Relaxed structures: Nb2Si3C5

The amount of B in Nb2Si3C5 was varied, by putting it in place of one C atom (site 3 of 3) in cells of 50, 20 and 10 atoms. In each cell the atoms and the lattice relaxed.

Nb2Si3C5 (Imm2), relaxed in PBEsol:
{"group": "Imm2", "cell": {"a": 3.151, "b": 16.004, "c": 4.672}, "sites": [["C", "2b", 0, 0.5, 0.0144], ["C", "4d", 0, 0.0999, 0.9627], ["C", "4d", 0, 0.2899, 0.0257], ["Nb", "4d", 0, 0.396, 0.7567], ["Si", "2a", 0, 0, 0.74], ["Si", "4d", 0, 0.2014, 0.7527]]}

B substituting for C (site 3 of 3) in Nb2Si3C5 (Imm2), 4% B, relaxed in r2SCAN:
50
Lattice="6.312 -0.0029 4.6821 4.7215 -8.1082 -2.3194 4.7254 8.1149 -2.3343" pbc="T T T"
C 7.864 -4.696 -2.412
C 7.863 4.671 -2.419
C 7.786 -1.62 -2.183
B 11.024 -1.591 -2.2
C 7.821 1.62 -2.191
C 11.031 1.711 -2.174
C 4.667 -1.604 -2.055
C 4.69 1.579 -2.053
Nb 4.688 -6.404 -1.161
Si 4.706 -3.238 -1.156
Si 7.844 -3.247 -1.182
Si 7.827 -0.004 -1.164
Si 4.718 3.218 -1.162
Si 7.85 3.241 -1.186
Nb 4.622 6.405 -1.227
Nb 7.911 -6.384 -1.141
Si 4.707 -0.012 -1.062
Si 14.218 -0.006 -1.1
Si 11.042 0.111 -1.089
C 9.437 -3.468 -0.14
C 6.285 -3.377 -0.097
C 9.397 0.047 -0.122
C 6.295 3.328 -0.099
C 9.438 3.437 -0.14
C 3.145 0.033 0.031
C 6.308 -0.001 -0.033
C 12.65 0.039 -0.043
C 9.505 -6.497 0.197
C 9.541 6.487 0.197
Nb 9.514 -1.695 0.971
Nb 9.53 1.699 1.038
Nb 3.258 -1.707 1.136
Nb 12.403 -1.692 1.083
Nb 12.451 1.714 1.108
Si 6.313 4.766 1.137
Si 6.304 -4.783 1.166
Si 9.461 -4.835 1.169
Nb 6.493 -1.672 1.174
Nb 6.437 1.644 1.189
Si 9.468 4.825 1.161
C 7.884 -4.659 2.22
C 7.895 4.644 2.224
C 11.039 4.639 2.238
C 11.029 -4.685 2.251
C 7.957 -1.608 2.629
C 7.943 1.598 2.601
Si 7.902 -3.257 3.525
Si 7.899 3.243 3.51
Si 7.919 -0.003 3.616
C 6.313 0.022 4.657

B substituting for C (site 3 of 3) in Nb2Si3C5 (Imm2), 4% B, relaxed in PBEsol:
50
Lattice="6.3 0.0019 4.6689 4.7203 -8.0598 -2.3315 4.7245 8.0621 -2.3305" pbc="T T T"
C 7.867 4.648 -2.418
C 7.781 -1.621 -2.179
B 11.023 -1.585 -2.237
C 7.866 1.598 -2.177
C 11.019 1.702 -2.165
C 4.663 -1.618 -2.117
C 4.716 1.589 -2.146
Nb 4.719 -6.376 -1.179
Nb 7.879 -6.364 -1.156
Si 4.704 -3.23 -1.166
Si 7.847 -3.242 -1.184
Si 4.726 3.228 -1.172
Si 7.87 3.226 -1.172
Nb 4.61 6.381 -1.228
Si 4.705 -0.033 -1.114
Si 7.848 -0.027 -1.141
Si 14.189 -0.017 -1.111
Si 11.029 0.092 -1.128
C 6.28 -3.356 -0.108
C 9.437 -3.441 -0.143
C 6.288 0.022 -0.075
C 9.426 0.074 -0.089
C 6.299 3.292 -0.107
C 3.15 3.373 -0.104
C 9.443 3.38 -0.101
C 3.15 0.055 -0.036
C 12.614 0.061 -0.049
C 9.455 -6.461 0.19
C 9.524 6.444 0.18
Nb 9.465 -1.679 0.99
Nb 3.264 -1.67 1.106
Nb 12.459 -1.668 1.08
Nb 6.426 -1.649 1.136
Si 6.307 4.742 1.131
Si 6.292 -4.753 1.168
Si 9.442 -4.812 1.166
Si 12.601 -4.814 1.168
Nb 6.32 1.632 1.18
Nb 9.453 1.679 1.16
Nb 12.577 1.702 1.154
Si 9.459 4.805 1.163
C 7.869 -4.655 2.23
C 11.019 -4.672 2.232
C 7.884 4.641 2.219
C 11.035 4.648 2.231
C 7.888 1.603 2.534
C 7.945 -1.608 2.559
Si 7.89 -3.231 3.51
Si 7.891 -0.022 3.571
C 6.309 0.029 4.618

B substituting for C (site 3 of 3) in Nb2Si3C5 (Imm2), 10% B, relaxed in r2SCAN:
20
Lattice="-3.1717 -0.0023 4.6582 -3.169 0.0031 -4.6564 -1.5835 -8.1776 -2.3239" pbc="T T T"
Nb -4.764 -6.49 -5.828
C -3.162 -6.466 -4.482
Nb -3.252 -1.691 -3.564
Si -3.168 -8.085 -3.46
Si -3.166 -4.86 -3.49
C -4.752 -8.135 -2.376
C -4.76 -4.735 -2.437
B -1.571 -1.616 -2.228
C -4.757 -1.639 -2.103
Nb -4.745 -6.467 -1.192
Si -1.582 -3.358 -1.189
Si -4.76 -3.31 -1.162
Si -4.758 -0.002 -1.087
C -6.338 -3.453 -0.099
C -3.175 -3.495 -0.11
C -3.178 -6.576 0.202
Nb -3.079 -1.709 1.073
Si -3.176 -4.91 1.157
C -4.753 -4.806 2.226
C -4.759 -8.144 2.275

B substituting for C (site 3 of 3) in Nb2Si3C5 (Imm2), 10% B, relaxed in PBEsol:
20
Lattice="-3.1613 -0.0026 4.6548 -3.1572 0.0043 -4.6521 -1.5764 -8.1368 -2.3205" pbc="T T T"
Nb -4.743 -6.463 -5.811
C -3.15 -6.432 -4.484
Nb -3.242 -1.672 -3.565
Si -3.157 -8.05 -3.463
Si -3.154 -4.829 -3.48
C -4.735 -8.087 -2.374
C -4.742 -4.722 -2.425
B -1.564 -1.613 -2.232
C -4.739 -1.635 -2.113
Nb -4.732 -6.437 -1.176
Si -4.742 -3.293 -1.156
Si -1.576 -3.344 -1.181
Si -4.74 -0.006 -1.099
C -3.163 -3.47 -0.102
C -6.315 -3.425 -0.092
C -3.167 -6.539 0.19
Nb -3.065 -1.694 1.068
Si -3.165 -4.883 1.163
C -4.736 -4.795 2.234
C -4.739 -8.097 2.271

B substituting for C (site 3 of 3) in Nb2Si3C5 (Imm2), 20% B, relaxed in r2SCAN:
10
Lattice="3.1786 0 0 0 0.0055 -4.6132 -1.5893 8.3619 2.3002" pbc="T T T"
Nb 0 1.739 -3.46
C 1.589 4.774 -2.394
C 1.589 1.726 -2.121
Nb 1.589 6.635 -1.328
Si 1.589 0.08 -1.11
Si 1.589 3.367 -1.145
C 0 0.103 -0.053
C 0 3.445 -0.084
B 0 6.694 0.14
Si 0 4.908 1.149

B substituting for C (site 3 of 3) in Nb2Si3C5 (Imm2), 20% B, relaxed in PBEsol:
10
Lattice="3.1642 0 0 -0.0001 0.0072 -4.5968 -1.582 8.3401 2.2889" pbc="T T T"
Nb 0 1.733 -3.447
C 1.582 4.768 -2.378
C 1.582 1.724 -2.119
Nb 1.582 6.624 -1.34
Si 1.582 0.079 -1.114
Si 1.582 3.359 -1.135
C 0 0.105 -0.055
C 0 3.429 -0.074
B 0 6.673 0.133
Si 0 4.896 1.149
